Relaxed structures: Co2NiSi6

One point defect at a time was put into Co2NiSi6: Si vacancy (next to 4 Co); Si vacancy (next to 1 Co and 3 Ni); Ni vacancy. The perfect cell has 36 atoms. Its lattice was held, and the atoms relaxed.

A neutral Si vacancy (next to 4 Co) in Co2NiSi6 (P-3m1), 36-atom cell, relaxed in LDA (VASP):
{"group": "P3m1", "cell": {"a": 7.508, "c": 9.145}, "sites": [["Co", "1b", "1/3", "2/3", 0.657], ["Co", "1c", "2/3", "1/3", 0.3329], ["Co", "3d", 0.1669, 0.3339, 0.3341], ["Co", "3d", 0.333, 0.1665, 0.6699], ["Ni", "1a", 0, 0, 0.005], ["Ni", "3d", 0.0014, 0.5007, 0.9971], ["Si", "1a", 0, 0, 0.2605], ["Si", "1a", 0, 0, 0.7448], ["Si", "1b", "1/3", "2/3", 0.9044], ["Si", "1c", "2/3", "1/3", 0.0874], ["Si", "1c", "2/3", "1/3", 0.584], ["Si", "3d", 0.0008, 0.5004, 0.2554], ["Si", "3d", 0.002, 0.501, 0.7414], ["Si", "3d", 0.1657, 0.3313, 0.5822], ["Si", "3d", 0.1681, 0.3362, 0.0877], ["Si", "3d", 0.3324, 0.1662, 0.9151], ["Si", "3d", 0.3347, 0.1674, 0.4194]]}

A neutral Si vacancy (next to 1 Co and 3 Ni) in Co2NiSi6 (P-3m1), 36-atom cell, relaxed in LDA (VASP):
{"group": "P3m1", "cell": {"a": 7.508, "c": 9.145}, "sites": [["Co", "1a", 0, 0, 0.3267], ["Co", "1c", "2/3", "1/3", 0.6725], ["Co", "3d", 0.0001, 0.5001, 0.3333], ["Co", "3d", 0.1664, 0.3329, 0.6652], ["Ni", "1b", "1/3", "2/3", 0.9994], ["Ni", "3d", 0.3335, 0.1667, 0.0017], ["Si", "1a", 0, 0, 0.5768], ["Si", "1b", "1/3", "2/3", 0.2572], ["Si", "1b", "1/3", "2/3", 0.7456], ["Si", "1c", "2/3", "1/3", 0.4177], ["Si", "1c", "2/3", "1/3", 0.9173], ["Si", "3d", 0.0008, 0.5004, 0.0865], ["Si", "3d", 0.1644, 0.3288, 0.9141], ["Si", "3d", 0.166, 0.3319, 0.4152], ["Si", "3d", 0.3299, 0.1649, 0.7466], ["Si", "3d", 0.3328, 0.1664, 0.2546], ["Si", "3d", 0.5003, 0.0005, 0.583]]}

A neutral Ni vacancy in Co2NiSi6 (P-3m1), 36-atom cell, relaxed in LDA (VASP):
{"group": "P-3m1", "cell": {"a": 7.508, "c": 9.145}, "sites": [["Co", "2d", "1/3", "2/3", 0.6631], ["Co", "6i", 0.1651, 0.3302, 0.3283], ["Ni", "3e", 0, 0.5, 0], ["Si", "2c", 0, 0, 0.2538], ["Si", "2d", "1/3", "2/3", 0.4133], ["Si", "2d", "1/3", "2/3", 0.9125], ["Si", "6i", 0.001, 0.5005, 0.7439], ["Si", "6i", 0.161, 0.322, 0.0812], ["Si", "6i", 0.1667, 0.3333, 0.5803]]}
